Relaxed structures: HfTaGe

The amount of Zr in HfTaGe was varied, by putting it in place of one Hf atom in cells of 30 and 12 atoms. In each cell the atoms and the lattice relaxed.

HfTaGe (I4/mmm), relaxed in r2SCAN+SOC:
{"group": "I4/mmm", "cell": {"a": 3.855, "c": 14.694}, "sites": [["Ge", "4e", 0, 0, 0.3642], ["Hf", "4e", 0, 0, 0.1762], ["Ta", "4c", 0, 0.5, 0]]}

HfTaGe (I4/mmm), relaxed in HSEsol:
{"group": "I4/mmm", "cell": {"a": 3.826, "c": 14.631}, "sites": [["Ge", "4e", 0, 0, 0.3649], ["Hf", "4e", 0, 0, 0.1768], ["Ta", "4c", 0, 0.5, 0]]}

Zr substituting for Hf in HfTaGe (I4/mmm), 10% Zr, relaxed in r2SCAN:
{"group": "I4", "cell": {"a": 8.621, "c": 14.741}, "sites": [["Ge", "2a", 0, 0, 0.1642], ["Ge", "2a", 0, 0, 0.4348], ["Ge", "8c", 0.1001, 0.6991, 0.6645], ["Ge", "8c", 0.1001, 0.7, 0.9357], ["Hf", "2a", 0, 0, 0.9764], ["Hf", "8c", 0.1, 0.7, 0.4763], ["Hf", "8c", 0.1005, 0.7002, 0.1237], ["Ta", "4b", 0, 0.5, 0.3002], ["Ta", "8c", 0.0998, 0.2001, 0.2998], ["Ta", "8c", 0.1002, 0.2002, 0.8003], ["Zr", "2a", 0, 0, 0.623]]}

Zr substituting for Hf in HfTaGe (I4/mmm), 10% Zr, relaxed in PBEsol:
{"group": "I4", "cell": {"a": 8.564, "c": 14.654}, "sites": [["Ge", "2a", 0, 0, 0.5642], ["Ge", "2a", 0, 0, 0.835], ["Ge", "8c", 0.1001, 0.6993, 0.0644], ["Ge", "8c", 0.1001, 0.7, 0.3358], ["Hf", "2a", 0, 0, 0.3766], ["Hf", "8c", 0.1, 0.7, 0.8766], ["Hf", "8c", 0.1004, 0.7001, 0.5234], ["Ta", "4b", 0, 0.5, 0.2001], ["Ta", "8c", 0.0998, 0.2001, 0.6999], ["Ta", "8c", 0.1002, 0.2002, 0.2002], ["Zr", "2a", 0, 0, 0.0228]]}

Zr substituting for Hf in HfTaGe (I4/mmm), 10% Zr, relaxed in r2SCAN+SOC:
{"group": "I4", "cell": {"a": 8.622, "c": 14.722}, "sites": [["Ge", "2a", 0, 0, 0.1642], ["Ge", "2a", 0, 0, 0.4347], ["Ge", "8c", 0.1001, 0.6991, 0.6645], ["Ge", "8c", 0.1001, 0.7, 0.9357], ["Hf", "2a", 0, 0, 0.9763], ["Hf", "8c", 0.1, 0.7, 0.4762], ["Hf", "8c", 0.1005, 0.7002, 0.1238], ["Ta", "4b", 0, 0.5, 0.3002], ["Ta", "8c", 0.0998, 0.2001, 0.2998], ["Ta", "8c", 0.1002, 0.2002, 0.8003], ["Zr", "2a", 0, 0, 0.623]]}

Zr substituting for Hf in HfTaGe (I4/mmm), 10% Zr, relaxed in HSEsol:
{"group": "I4", "cell": {"a": 8.556, "c": 14.65}, "sites": [["Ge", "2a", 0, 0, 0.5648], ["Ge", "2a", 0, 0, 0.8344], ["Ge", "8c", 0.1, 0.6995, 0.065], ["Ge", "8c", 0.1001, 0.6999, 0.3351], ["Hf", "2a", 0, 0, 0.3768], ["Hf", "8c", 0.1, 0.7001, 0.8768], ["Hf", "8c", 0.1003, 0.7001, 0.5233], ["Ta", "4b", 0, 0.5, 0.2001], ["Ta", "8c", 0.0998, 0.2001, 0.6999], ["Ta", "8c", 0.1002, 0.2001, 0.2002], ["Zr", "2a", 0, 0, 0.0227]]}

Zr substituting for Hf in HfTaGe (I4/mmm), 10% Zr, relaxed in HSE06:
{"group": "I4", "cell": {"a": 8.627, "c": 14.745}, "sites": [["Ge", "2a", 0, 0, 0.5649], ["Ge", "2a", 0, 0, 0.8344], ["Ge", "8c", 0.1, 0.6996, 0.0651], ["Ge", "8c", 0.1001, 0.6999, 0.335], ["Hf", "2a", 0, 0, 0.3766], ["Hf", "8c", 0.1, 0.7001, 0.8766], ["Hf", "8c", 0.1003, 0.7001, 0.5234], ["Ta", "4b", 0, 0.5, 0.2001], ["Ta", "8c", 0.0998, 0.2001, 0.6999], ["Ta", "8c", 0.1002, 0.2001, 0.2002], ["Zr", "2a", 0, 0, 0.0229]]}

Zr substituting for Hf in HfTaGe (I4/mmm), 25% Zr, relaxed in r2SCAN:
12
Lattice="-3.8576 3.8576 0 3.8574 3.8574 0 1.9288 -1.9288 -7.3911" pbc="T T T"
Ge 0 0 -5.393
Ge 0 3.857 -5.393
Hf -1.929 1.929 -4.786
Zr 1.929 1.929 -4.769
Hf 0 0 -2.609
Hf 0 3.857 -2.607
Ge -1.929 1.929 -2.005
Ge 1.929 1.929 -1.991
Ta -0.001 1.927 -0.003
Ta -1.93 3.857 -0.003
Ta 1.93 3.858 -0.003
Ta 0 5.788 -0.003

Zr substituting for Hf in HfTaGe (I4/mmm), 25% Zr, relaxed in PBEsol:
12
Lattice="-3.8323 3.8323 0 3.8323 3.8323 0 1.9162 -1.9162 -7.3404" pbc="T T T"
Ge 0 0 -5.353
Ge 0 3.832 -5.353
Hf -1.916 1.916 -4.752
Zr 1.916 1.916 -4.737
Hf 0 0 -2.592
Hf 0 3.832 -2.591
Ge -1.916 1.916 -1.993
Ge 1.916 1.916 -1.981
Ta 0 1.915 -0.002
Ta -1.917 3.832 -0.002
Ta 1.917 3.833 -0.002
Ta 0 5.75 -0.002

Zr substituting for Hf in HfTaGe (I4/mmm), 25% Zr, relaxed in r2SCAN+SOC:
12
Lattice="-3.8582 3.8582 0 3.8581 3.8581 0 1.9291 -1.9291 -7.3819" pbc="T T T"
Ge 0 0 -5.386
Ge 0 3.858 -5.387
Hf -1.929 1.929 -4.782
Zr 1.929 1.929 -4.764
Hf 0 0 -2.604
Hf 0 3.858 -2.602
Ge -1.929 1.929 -2.003
Ge 1.929 1.929 -1.988
Ta -0.001 1.928 -0.003
Ta -1.931 3.857 -0.003
Ta 1.93 3.859 -0.003
Ta 0.001 5.789 -0.003

Zr substituting for Hf in HfTaGe (I4/mmm), 25% Zr, relaxed in HSEsol:
12
Lattice="-3.8274 3.8274 0 3.8268 3.8268 0 1.9137 -1.9137 -7.3439" pbc="T T T"
Ge 0 0 -5.365
Ge 0 3.827 -5.365
Hf -1.914 1.914 -4.748
Zr 1.913 1.913 -4.733
Hf 0 0 -2.601
Hf 0 3.827 -2.599
Ge -1.914 1.914 -1.984
Ge 1.913 1.913 -1.974
Ta -0.001 1.912 -0.002
Ta -1.915 3.827 -0.002
Ta 1.914 3.827 -0.002
Ta 0 5.742 -0.002

Zr substituting for Hf in HfTaGe (I4/mmm), 25% Zr, relaxed in HSE06:
12
Lattice="-3.8578 3.8578 0 3.8571 3.8571 0 1.9289 -1.9289 -7.3946" pbc="T T T"
Ge 0 0 -5.404
Ge 0 3.857 -5.404
Hf -1.929 1.929 -4.781
Zr 1.929 1.929 -4.767
Hf 0 0 -2.618
Hf 0 3.857 -2.616
Ge -1.929 1.929 -1.995
Ge 1.929 1.929 -1.986
Ta -0.001 1.928 -0.002
Ta -1.93 3.857 -0.002
Ta 1.93 3.858 -0.002
Ta 0 5.787 -0.002
